Relaxed structures: YSnSe2O

In YSnSe2O, one Y atom in 6 was replaced by Zr, Gd or Lu. All runs used one cell of 30 atoms, in which the atoms and the lattice relaxed.

YSnSe2O (Cmme), relaxed in rVV10:
{"group": "Cmme", "cell": {"a": 5.528, "b": 5.568, "c": 15.16}, "sites": [["O", "4a", 0.25, 0, 0], ["Se", "4g", 0, 0.25, 0.4005], ["Se", "4g", 0, 0.25, 0.8209], ["Sn", "4g", 0, 0.25, 0.6499], ["Y", "4g", 0, 0.25, 0.0747]]}

Zr substituting for Y in YSnSe2O (Cmme), 1 in 6, relaxed in rVV10:
30
Lattice="3.9118 3.9118 0 -3.9051 7.8169 0 0 0 15.0485" pbc="T T T"
O 0.002 3.91 0.02
O -1.958 5.929 0.037
O 1.958 5.865 0.02
O -3.839 7.81 0.037
O -0.061 7.826 0.037
O -1.942 9.707 0.037
Zr -1.95 7.818 0.98
Y -1.944 3.899 1.188
Y 1.948 3.92 1.188
Se 0.063 1.893 2.677
Se -0.058 5.926 2.677
Se 0.006 9.774 2.654
Sn 0.012 1.944 5.325
Sn -0.007 5.875 5.325
Sn 0.006 9.774 5.301
Se -1.951 3.907 5.977
Se 1.955 3.912 5.977
Se -1.95 7.818 6.013
Se -0.002 1.958 9.067
Se 0.006 5.861 9.067
Se 0.006 9.774 9.05
Sn 1.962 3.906 9.73
Sn -1.95 7.818 9.712
Sn 1.955 7.825 9.73
Se 1.967 3.9 12.385
Se -1.95 7.818 12.354
Se 1.949 7.83 12.385
Y -0.022 1.978 13.889
Y 0.027 5.841 13.889
Y 0.006 9.774 13.855

Gd substituting for Y in YSnSe2O (Cmme), 1 in 6, spin-polarized, relaxed in rVV10:
30
Lattice="3.9424 3.9424 0 -3.8993 7.8417 0 0 0 15.1517" pbc="T T T"
Y -1.948 3.919 1.125
Y 1.976 3.937 1.125
Gd -1.935 7.849 1.178
Se -0.006 1.977 2.719
Se 0.035 5.879 2.719
Se 0.036 9.82 2.725
Sn 0.005 1.966 5.313
Sn 0.024 5.89 5.313
Sn 0.036 9.82 5.32
Se -1.95 3.921 6.073
Se 1.979 3.935 6.073
Se -1.935 7.849 6.065
Se 0.008 1.963 9.081
Se 0.021 5.893 9.081
Se 0.036 9.82 9.083
Sn -1.949 3.92 9.84
Sn 1.978 3.936 9.84
Sn -1.935 7.849 9.843
Se -1.949 3.92 12.432
Se 1.978 3.936 12.432
Se -1.935 7.849 12.436
Y 0.008 1.964 14.016
Y 0.021 5.893 14.016
Y 0.036 9.82 14.016
O 1.971 1.98 15.142
O 0.014 3.928 15.148
O 3.934 3.943 15.142
O -1.942 5.876 15.142
O 1.986 5.899 15.148
O 0.037 7.856 15.142

Lu substituting for Y in YSnSe2O (Cmme), 1 in 6, relaxed in rVV10:
30
Lattice="3.9301 3.9301 0 -3.887 7.817 0 0 0 15.1563" pbc="T T T"
O 0.014 3.916 0.007
O -1.937 5.878 0.009
O 1.979 5.881 0.007
O -3.875 7.816 0.009
O 0.017 7.832 0.009
O -1.921 9.77 0.009
Y 1.975 3.92 1.142
Lu -1.929 7.824 1.089
Y 1.983 7.842 1.142
Se 0.024 1.941 2.708
Se 0.005 5.89 2.708
Se 0.036 9.789 2.701
Sn 0.01 1.955 5.301
Sn 0.019 5.876 5.301
Sn 0.036 9.789 5.292
Se -1.944 3.909 6.066
Se 1.972 3.923 6.066
Se -1.929 7.824 6.076
Se 0.006 1.959 9.089
Se 0.022 5.873 9.089
Se 0.036 9.789 9.085
Sn -1.929 7.824 9.848
Sn -1.944 3.91 9.853
Sn 1.973 3.922 9.853
Se -1.944 3.909 12.449
Se 1.973 3.922 12.449
Se -1.929 7.824 12.442
Y 0.006 1.959 14.028
Y 0.023 5.872 14.028
Y 0.036 9.789 14.024
